Relaxed structures from a DFT study of SnO2 (P42/mnm) with Pb on 4.17% of the Sn sites (1.1×10²¹ cm⁻³); periodic array of neutral dopants, at the undoped r2SCAN lattice

They can include metastable forms, forms that only their symmetry keeps from distorting, and reference structures, such as a clean host or a free molecule. Many lattices were held, and may come from another functional.

A doped cell (48 O, 1 Pb and 23 Sn atoms), relaxed in r2SCAN on the undoped crystal's lattice:
72
Lattice="0 9.5187 0 -9.5187 0 0 4.7593 4.7593 9.6027" pbc="T T T"
O -5.675 0.929 1.6
Sn -7.12 2.395 1.608
Sn -2.388 2.389 1.606
O -8.585 3.841 1.6
O -3.835 3.836 1.597
O -5.681 5.679 1.598
O -0.93 5.673 1.601
Sn -7.126 7.127 1.606
Sn -2.394 7.121 1.609
O -3.839 8.587 1.6
O -0.946 0.943 1.677
O -8.571 8.571 1.677
O -6.206 3.308 3.206
O -1.461 3.314 3.205
Sn -4.757 4.758 3.196
Sn 0.003 4.758 3.201
O -3.309 6.208 3.205
O 1.465 6.202 3.205
O -6.2 8.053 3.205
O -1.458 8.056 3.202
Sn -4.757 9.517 3.201
Sn 0.003 9.517 3.228
O -3.315 10.982 3.205
O 1.462 10.978 3.201
Sn -2.378 2.378 4.8
O -3.831 3.833 4.787
O 0.928 3.833 4.8
O -5.684 5.683 4.787
O -0.924 5.682 4.8
Sn -7.137 7.138 4.8
Sn -2.378 7.137 4.8
O -3.831 8.592 4.8
O 0.929 8.592 4.813
O -5.684 10.441 4.8
O -0.924 10.442 4.813
Sn -7.137 11.897 4.8
O -6.217 3.296 6.399
O -1.44 3.293 6.395
Sn -4.758 4.757 6.371
Sn 0.001 4.757 6.399
O -3.297 6.218 6.398
O 1.444 6.222 6.395
O -6.221 8.073 6.395
O -1.447 8.067 6.394
Sn -4.758 9.517 6.399
Sn 0.001 9.517 6.405
O -3.295 10.961 6.395
O 1.451 10.967 6.394
O 3.815 5.704 7.922
O -3.809 13.332 7.924
O -0.916 5.688 7.999
Sn 2.371 7.148 7.994
Sn -2.361 7.154 7.991
O -3.826 8.6 8
O 0.925 8.596 8.003
O -0.921 10.439 8.003
O 3.83 10.433 8
Sn -2.368 11.886 7.994
Sn 2.365 11.88 7.991
O 0.92 13.346 8
Pb -4.758 4.759 9.601
Sn 0.002 4.758 9.601
O 1.47 6.204 9.601
O -3.256 6.259 9.601
O 3.316 8.047 9.601
O -1.44 8.073 9.601
Sn -4.758 9.517 9.601
Sn 0.002 9.518 9.601
O -3.312 10.986 9.601
O 1.445 10.961 9.602
O -1.465 12.829 9.601
O 3.262 12.773 9.601
